Relaxed structures: UBi2

Films of UBi2 were cut with (001), (100) or (101) faces. Each has the bulk's composition, and bare surfaces. The in-plane lattice was held at the bulk's, and all atoms relaxed.

UBi2 (P4/nmm), spin-polarized, not the ground state, relaxed in PBEsol:
{"group": "P4/nmm", "origin": 2, "cell": {"a": 4.411, "c": 8.791}, "sites": [["Bi", "2a", 0.25, 0.75, 0], ["Bi", "2c", 0.25, 0.25, 0.3545], ["U", "2c", 0.25, 0.25, 0.7162]]}

The (001) surface of UBi2 (P4/nmm), 8.8 Å film, spin-polarized, not the ground state, relaxed in PBEsol:
6
Lattice="4.411 0 0 0 4.411 0 0 0 19.2338" pbc="T T F"
Bi 2.206 0 6.427
U 0 2.206 7.156
Bi 0 0 9.617
Bi 2.206 2.206 9.617
U 2.206 0 12.078
Bi 0 2.206 12.807

The (100) surface of UBi2 (P4/nmm), 11.0 Å film, spin-polarized, not the ground state, relaxed in PBEsol:
15
Lattice="4.411 0 0 0 8.7913 0 0 0 21.8221" pbc="T T F"
Bi 2.206 8.698 6.324
Bi 0 3.206 6.558
U 0 6.245 6.822
Bi 0 0.039 8.604
U 2.206 2.478 8.637
Bi 2.206 5.649 8.851
Bi 2.206 0.048 10.911
Bi 0 3.118 10.911
U 0 6.364 10.911
Bi 2.206 5.649 12.971
Bi 0 0.039 13.218
U 2.206 2.478 13.185
U 0 6.245 15.001
Bi 0 3.206 15.264
Bi 2.206 8.698 15.498

The (101) surface of UBi2 (P4/nmm), 7.9 Å film, spin-polarized, not the ground state, relaxed in PBEsol (doubtful):
12
Lattice="9.8359 0 0 0 4.411 0 0 0 20.0608" pbc="T T F"
Bi 2.909 2.206 6.633
Bi 8.827 2.206 6.876
U 1.242 0 8.102
U 5.551 2.206 8.14
Bi 7.858 0 8.883
Bi 4.037 0 9.723
Bi 0.853 2.206 10.338
Bi 6.868 2.206 11.178
U 9.175 0 11.921
U 3.649 2.206 11.959
Bi 5.899 0 13.185
Bi 1.982 0 13.428
